Monoclinic InGa3Al2N6 from first principles

The starting structure is that of GaAlN2 (P-4m2), with 1/3 of the Al replaced by In in one ordered arrangement.

We optimised the atoms and lattice with plane-wave HSE06, keeping the symmetry. We then ran the hybrid HISS+SOC on the result. For comparison we relaxed it with r2SCAN.

Computing times, on virtual CPUs of a shared AMD EPYC server
Method | k-points | One run
HSE06 | 7×7×5 | 89 s on 4 CPUs
r2SCAN | 7×7×5 | 98 s on 1 CPU
r2SCAN+D3(BJ) | 7×7×5 | 2.4 min on 2 CPUs
HISS+SOC | 4×4×3 | 3.3 min on 4 CPUs
One run is the wall time to compute the 12-atom cell from scratch, at fixed geometry with those k-points, plus any analysis of its bands, orbitals and charges, which differs between methods. Semilocal runs correct the energies, forces and stresses of HISS+SOC for a coarse k-mesh, and a single run's time leaves them out.

HISS is a doubly range-separated hybrid on PBE, with exact exchange only at middle range.

Property | HSE06 | r2SCAN | HISS+SOC
Band gap (eV) | 3.09 | 2.29 | 3.93
Formation energy (eV/atom) | −0.730 | −0.849 | n/a
Volume per atom (Å³) | 11.62 | 11.65 | n/a
Harmonic-mean electron mass (m_e) | n/a | 0.208 | 0.256

In HSE06 the gap is direct.

At 0 K, PBEsol in a DFT program finds no imaginary vibration at the zone centre.

The crystal is monoclinic, C2 (No. 5), with a = 10.108 Å, b = 4.537 Å, c = 6.406 Å, β = 108.2°. Its sites are N 4c (0.0066, 0.059, 0.268), 4c (0.3304, 0.079, 0.422), 4c (0.1789, 0.612, 0.095); Al 4c (0.3291, 0.333, 0.659); Ga 4c (0.3339, 0.334, 0.173), 2b (0, 0.330, 1/2); In 2a (0, 0.336, 0). Al has 4 N at 1.88 to 1.91 Å; In has 4 N at 2.11 to 2.13 Å; Ga has 4 N at 1.94 to 1.98 Å.